Orthorhombic Sc4P2SbAsO16 from first principles

This crystal was modelled from Sc2BiSbO8 (Cmmm) by replacing Bi by P, then replacing 50% of the Sb by As in an ordered pattern.

HSE06: hybrid DFT (VASP), gave the structure
r2SCAN: meta-GGA DFT (VASP), relaxed for itself
SevenNet-0: machine-learned potential, relaxed for itself

Computing times, on virtual CPUs of a shared AMD EPYC server
Method | k-points | One run
HSE06 (VASP) | 2×2×2 | 15 min on 16 CPUs
r2SCAN (VASP) | 4×4×4 | 2.9 min on 8 CPUs
r2SCAN+rVV10 (VASP) | 4×4×4 | 4.9 min on 6 CPUs
PBE0 (VASP) | 2×2×2 | 9.1 min on 16 CPUs
SevenNet-0 | n/a | under 1 s on 1 CPU
One run is the wall time to compute the 24-atom cell from scratch, at fixed geometry with those k-points, plus any analysis of its bands, orbitals and charges, which differs between methods. Semilocal runs correct the energies, forces and stresses of HSE06 (VASP) for a coarse k-mesh, and a single run's time leaves them out.

Spin-orbit coupling is left out of the properties listed below, though the crystal holds Sb. The formation energy's elemental references include orthorhombic P. The HSE06 k-mesh is coarse, which can put its gap about 0.1 eV off.

The crystal is orthorhombic, Immm (No. 71), with a = 6.343 Å, b = 6.675 Å, c = 11.676 Å. Its sites are O 8m (0.262, 0, 0.2523), 4f (0.218, 1/2, 0), 4e (0.298, 0, 0), 8l (0, 0.179, 0.1421), 8l (0, 0.173, 0.3704); Sc 4j (0, 1/2, 0.1285), 4j (1/2, 0, 0.1311); As 2c (0, 0, 1/2); Sb 2a (0, 0, 0); P 4i (0, 0, 0.2549).

Band gap (eV): HSE06 gives 2.80, r2SCAN gives 1.54
Formation energy (eV/atom): HSE06 gives −2.464, r2SCAN gives −2.568, SevenNet-0 gives −2.348
Volume per atom (Å³): HSE06 gives 10.30, r2SCAN gives 10.37, SevenNet-0 gives 10.60
Bulk modulus (GPa): SevenNet-0 gives 185

In HSE06 the gap is direct in this ordered cell; the valence edge is mainly O p. Local-orbital PBEsol in the program SIESTA disagrees on the band gap, giving 0.79 eV. PBE0 typically makes a semiconductor's gap 0.5 eV too wide. The hybrid PBE0 in the program VASP disagrees on the band gap, giving 3.54 eV.

At 0 K, SevenNet-0 finds no imaginary vibration at the zone centre. Its HSE06 energy of mixing from Sc2PSbO8 and Sc2PAsO8 in the Cmmm structure is +4 meV/atom.